MoNAs (C2/m)

This crystal was modelled from MoPAs (C2/m; itself made from WP2 by substitution) by replacing P by N.

How was it computed?
We optimised the atoms and lattice with plane-wave r2SCAN, keeping the symmetry. For comparison we relaxed it with the hybrid HSE06, PBEsol and the machine-learned potential PET-MAD-S 1.6.

Computing times, on virtual CPUs of a shared AMD EPYC server
Method | k-points | One run
r2SCAN | 13×13×6 | 91 s on 1 CPU
PBEsol | 13×13×6 | 70 s on 1 CPU
HSE06 | 11×11×5 | 58 s on 6 CPUs
PET-MAD-S 1.6 | n/a | under 1 s on 1 CPU
PBEsol+DMFT (w2dynamics) | 12×12×12 | not given
One run is the wall time to compute the 6-atom cell from scratch, at fixed geometry with those k-points, plus any analysis of its bands, orbitals and charges, which differs between methods. DMFT's k-points and times are for primitive cells, which can have fewer atoms, and one run covers its bands and all the iterations of its loop.

The cell's proportions changed by 24% as it relaxed. HSE06 tends to make a metal's bands too wide and its moments too large, so a GGA is often nearer to measurement. The density of states is a broadened average over interpolated bands, and can be 20% or more from the value at the Fermi level itself.

What does the calculation predict?
Formation energy (eV/atom): r2SCAN gives 0.021, HSE06 gives 0.145, PBEsol gives −0.040, PET-MAD-S 1.6 gives −0.095
Volume per atom (Å³): r2SCAN gives 13.87, HSE06 gives 13.51, PBEsol gives 13.45, PET-MAD-S 1.6 gives 14.19
Bulk modulus (GPa): PBEsol gives 126, PET-MAD-S 1.6 gives 101
Density of states at E_F (states/eV per atom): r2SCAN gives 0.41, HSE06 gives 0.29, PBEsol gives 0.42
Shear modulus (GPa): PBEsol gives 64, PET-MAD-S 1.6 gives 63
Debye temperature from elasticity (K): PBEsol gives 404, PET-MAD-S 1.6 gives 402

It has no band gap in r2SCAN. It has none in HSE06 either. Dynamical mean-field theory (PBEsol+DMFT in w2dynamics; U = 3.7 eV and J = 0.53 eV on Mo d; a static U of 2 eV on As p and 6 eV on N p) describes the paramagnet at 600 K. Such results depend on U and J, and some true Mott insulators stay metals. The paramagnet is a Fermi liquid. It has a mass enhancement of 1.1 and no large unscreened d moment.

What is known of its stability?
At 0 K, r2SCAN finds no imaginary vibration at the zone centre. In r2SCAN it is unstable against its elements.

Where are the atoms?
The crystal is monoclinic (C2/m). Its primitive cell in POSCAR format:
MoNAs
1.0
4.6371 -1.6015 0.0982
4.6371 1.6015 0.0982
-3.8637 0 5.5228
N As Mo
2 2 2
Direct
0.1757 0.1757 0.0607
0.8243 0.8243 0.9393
0.3959 0.3959 0.6072
0.6041 0.6041 0.3928
0.822 0.822 0.2371
0.178 0.178 0.7629